B10N8AsP (C222)

This crystal was modelled from B5N4P (I-4m2; itself made from BN by substitution) by replacing 50% of the P by As in an ordered pattern.

Method
Structure relaxed by HSE06 in the program VASP. Relaxed separately: r2SCAN (VASP).

Computing times, on virtual CPUs of a shared Intel Xeon server
Method | k-points | One run
HSE06 (VASP) | 4×4×4 | 38 min on 16 CPUs
r2SCAN (VASP) | 8×8×8 | 3.8 min on 8 CPUs
SCAN (VASP) | 8×8×8 | 6 min on 4 CPUs
One run is the wall time to compute the 20-atom cell from scratch, at fixed geometry with those k-points, plus any analysis of its bands, orbitals and charges, which differs between methods. Semilocal runs correct the energies, forces and stresses of HSE06 (VASP) for a coarse k-mesh, and a single run's time leaves them out.

The formation energy's elemental references include orthorhombic P. The HSE06 k-mesh is coarse, which can put its gap about 0.05 eV off.

Properties
Band gap (eV): HSE06 gives 0.96, r2SCAN gives 0.51
Formation energy (eV/atom): HSE06 gives −0.715, r2SCAN gives −0.730
Volume per atom (Å³): HSE06 gives 6.96, r2SCAN gives 7.06

In HSE06 the valence edge is mainly B p and As p; the conduction edge is mainly B p and N s. The tight-binding model GFN1-xTB disagrees on the band gap, giving 2.09 eV. SG4 typically makes a semiconductor's gap 1.2 eV too narrow. SG4 in the program VASP disagrees on the band gap, giving 0.00 eV.

Stability
At 0 K, the machine-learned potential PET-OMat-S finds no imaginary vibration in a supercell of 80 atoms.

Structure
The crystal is orthorhombic (C222). Its primitive cell in extended XYZ format, in Å:
20
Lattice="-2.6937 2.6937 0 -2.6937 -2.6937 0 -1.3468 -1.3468 9.5936" pbc="T T T"
B -4.041 -1.383 6.116
B -1.347 -1.311 6.116
B -5.381 0 7.843
B -2.7 0 7.843
B -0.001 0.001 0
B -2.693 -0.001 0
B -4.041 -1.34 1.75
B -4.04 1.34 1.75
B -2.729 -2.694 3.478
B -2.658 0 3.478
N -5.387 -1.347 6.973
N -2.694 -1.347 6.973
N -4.041 0 8.72
N -4.041 -2.694 8.716
N -4.041 0 0.873
N -1.347 0 0.877
N -2.694 1.347 2.621
N -2.694 -1.347 2.621
As -4.041 0 4.797
P -1.347 0 4.797